Relaxed structures: Li2AgIn

In Li2AgIn, every In atom was replaced by Al, Sn or Pb. Each began in the structure of Li2AgIn, and the atoms and the lattice relaxed within its symmetry.

Li2AgIn (F-43m), relaxed in PBEsol (Quantum ESPRESSO):
{"group": "F-43m", "cell": {"a": 6.458}, "sites": [["Ag", "4d", 0.25, 0.25, 0.75], ["In", "4a", 0, 0, 0], ["Li", "4b", 0, 0, 0.5], ["Li", "4c", 0.25, 0.25, 0.25]]}

Li2AgAl (F-43m), relaxed in PBEsol (Quantum ESPRESSO):
{"group": "F-43m", "cell": {"a": 6.215}, "sites": [["Ag", "4d", 0.25, 0.25, 0.75], ["Al", "4a", 0, 0, 0], ["Li", "4b", 0, 0, 0.5], ["Li", "4c", 0.25, 0.25, 0.25]]}

Li2AgAl (F-43m), relaxed in WC (SIESTA):
{"group": "F-43m", "cell": {"a": 6.255}, "sites": [["Ag", "4d", 0.25, 0.25, 0.75], ["Al", "4a", 0, 0, 0], ["Li", "4b", 0, 0, 0.5], ["Li", "4c", 0.25, 0.25, 0.25]]}

Li2AgSn (F-43m), relaxed in PBEsol (Quantum ESPRESSO):
{"group": "F-43m", "cell": {"a": 6.467}, "sites": [["Ag", "4d", 0.25, 0.25, 0.75], ["Li", "4b", 0, 0, 0.5], ["Li", "4c", 0.25, 0.25, 0.25], ["Sn", "4a", 0, 0, 0]]}

Li2AgSn (F-43m), relaxed in WC (SIESTA):
{"group": "F-43m", "cell": {"a": 6.509}, "sites": [["Ag", "4d", 0.25, 0.25, 0.75], ["Li", "4b", 0, 0, 0.5], ["Li", "4c", 0.25, 0.25, 0.25], ["Sn", "4a", 0, 0, 0]]}

Li2AgPb (F-43m), relaxed in PBEsol (Quantum ESPRESSO):
{"group": "F-43m", "cell": {"a": 6.616}, "sites": [["Ag", "4d", 0.25, 0.25, 0.75], ["Li", "4b", 0, 0, 0.5], ["Li", "4c", 0.25, 0.25, 0.25], ["Pb", "4a", 0, 0, 0]]}

Li2AgPb (F-43m), relaxed in LDA (VASP):
{"group": "F-43m", "cell": {"a": 6.534}, "sites": [["Ag", "4d", 0.25, 0.25, 0.75], ["Li", "4b", 0, 0, 0.5], ["Li", "4c", 0.25, 0.25, 0.25], ["Pb", "4a", 0, 0, 0]]}

Li2AgPb (F-43m), relaxed in r2SCAN (VASP):
{"group": "F-43m", "cell": {"a": 6.69}, "sites": [["Ag", "4d", 0.25, 0.25, 0.75], ["Li", "4b", 0, 0, 0.5], ["Li", "4c", 0.25, 0.25, 0.25], ["Pb", "4a", 0, 0, 0]]}

Li2AgPb (F-43m), relaxed in WC (SIESTA):
{"group": "F-43m", "cell": {"a": 6.66}, "sites": [["Ag", "4d", 0.25, 0.25, 0.75], ["Li", "4b", 0, 0, 0.5], ["Li", "4c", 0.25, 0.25, 0.25], ["Pb", "4a", 0, 0, 0]]}

Li2AgAl (F-43m), held on the lattice of Li2AgIn, relaxed in PBEsol (Quantum ESPRESSO):
{"group": "F-43m", "cell": {"a": 6.458}, "sites": [["Ag", "4d", 0.25, 0.25, 0.75], ["Al", "4a", 0, 0, 0], ["Li", "4b", 0, 0, 0.5], ["Li", "4c", 0.25, 0.25, 0.25]]}

Li2AgAl (F-43m), held on the lattice of Li2AgIn, relaxed in LDA (VASP):
{"group": "F-43m", "cell": {"a": 6.384}, "sites": [["Ag", "4d", 0.25, 0.25, 0.75], ["Al", "4a", 0, 0, 0], ["Li", "4b", 0, 0, 0.5], ["Li", "4c", 0.25, 0.25, 0.25]]}

Li2AgAl (F-43m), held on the lattice of Li2AgIn, relaxed in WC (SIESTA):
{"group": "F-43m", "cell": {"a": 6.506}, "sites": [["Ag", "4d", 0.25, 0.25, 0.75], ["Al", "4a", 0, 0, 0], ["Li", "4b", 0, 0, 0.5], ["Li", "4c", 0.25, 0.25, 0.25]]}
